Computed properties of TaPt2S4Te2 (C2/m)

This crystal was modelled from VPt2S4Te2 (C2/m; itself made from PtS2 by substitution) by replacing V by Zr, then replacing Zr by Ta.

How was it computed?
Structure relaxed by r2SCAN in the program VASP. Also run on that structure: TASK (VASP). Relaxed separately: PBEsol (VASP).

Computing times, on virtual CPUs of a shared Intel Xeon server
Method | k-points | One run
r2SCAN (VASP) | 9×5×9 | 2.6 min on 6 CPUs
PBEsol (VASP) | 9×5×9 | 3.6 min on 2 CPUs
TASK (VASP) | 9×5×9 | 6.9 min on 2 CPUs
One run is the wall time to compute the 9-atom cell from scratch, at fixed geometry with those k-points, plus any analysis of its bands, orbitals and charges, which differs between methods.

A machine-learned potential finds that this structure, once disturbed, distorts and gains at least 18 meV per atom. The formation energy's elemental references include the S8 molecule. TASK is a meta-GGA for band gaps, whose exchange depends strongly on the kinetic energy density, with LDA correlation. The density of states is a broadened average over interpolated bands, and can be 20% or more from the value at the Fermi level itself. A review of the runs doubts the band gap and density of states, as a missing or small moment may come from starting with too little spin, or none.

Where are the atoms?
The crystal is monoclinic (C2/m). Its primitive cell in fractional coordinates:
a, b, c = 3.619, 6.396, 9.512 Å; α, β, γ = 97.51°, 100.97°, 90°
S 0.3921 0.1772 0.7842
S 0.6079 0.8228 0.2158
S 0.2628 0.7974 0.5256
S 0.7372 0.2026 0.4744
Ta 0.5 0 0
Te 0.9305 0.7051 0.861
Te 0.0695 0.2949 0.139
Pt 0.8289 0.9756 0.6578
Pt 0.1711 0.0244 0.3422

What does the calculation predict?
Method | Formation energy (eV/atom) | Volume per atom (Å³) | Density of states at E_F (states/eV per atom)
r2SCAN | −0.435 | 23.81 | 0.61
PBEsol | −0.377 | 22.06 | 0.59
TASK | n/a | n/a | 0.51

It has no band gap in r2SCAN, and the states at the Fermi level are mainly Pt d, Ta d and S p. The machine-learned potential PET-OMat-S has no result, as it relaxes the crystal to another structure.